Relaxed structures: Zn6S5Se

One point defect at a time was put into Zn6S5Se: Se-on-S antisite (site 2 of 5); H interstitial. The perfect cell has 24 atoms. Its lattice was held, and the atoms relaxed.

A neutral Se-on-S antisite (site 2 of 5) in Zn6S5Se (Cm), 24-atom cell, relaxed in PBE:
24
Lattice="0 7.7695 0 -2.2375 3.8847 6.3383 10.0875 1.9424 0.0066" pbc="T T T"
Zn 6.762 3.891 0.088
Zn 6.727 7.764 0.075
S 5.627 1.953 0.792
S 2.226 3.884 0.777
S 8.984 3.897 0.823
S 5.612 5.817 0.785
Se 2.223 7.77 0.772
S 8.961 7.757 0.815
Zn 2.166 3.885 3.136
Zn 5.672 5.826 3.118
Zn 5.683 9.714 3.131
Zn -1.114 5.829 3.179
Zn 2.165 7.769 3.208
Zn -1.111 9.71 3.184
S 7.863 5.827 3.948
Se 4.474 3.884 3.966
S 1.099 5.823 3.969
Se 4.491 7.77 3.982
S 1.1 9.716 3.969
S 7.879 9.713 3.969
Zn 7.755 5.824 6.305
Zn 1.165 5.883 6.328
Zn 1.156 9.655 6.325
Zn 7.843 9.715 6.333

A neutral H interstitial in Zn6S5Se (Cm), 24-atom cell, relaxed in PBE:
25
Lattice="0 7.7695 0 -2.2375 3.8847 6.3383 10.0875 1.9424 0.0066" pbc="T T T"
Zn 3.335 2.002 0.026
Zn 10.058 5.832 0.021
Zn 3.215 5.915 0.035
Zn 10.069 9.696 0.013
H 6.114 5.141 0.134
Zn 6.718 7.914 0.125
S 5.571 2.036 0.825
S 2.2 3.935 0.81
S 8.951 7.771 0.836
S 2.164 7.857 0.804
S 9.049 3.864 0.855
S 5.336 6.243 0.986
Zn 2.138 3.912 3.168
Zn -1.128 5.825 3.196
Zn 5.689 5.77 3.216
Zn 2.124 7.79 3.16
Zn -1.108 9.693 3.207
Zn 5.693 9.722 3.155
Se 4.471 7.755 3.883
Se 4.448 3.863 4.022
S 7.879 5.81 3.982
S 1.08 5.851 3.996
S 1.092 9.736 4.016
S 7.871 9.708 3.996
Zn 4.693 7.575 6.285
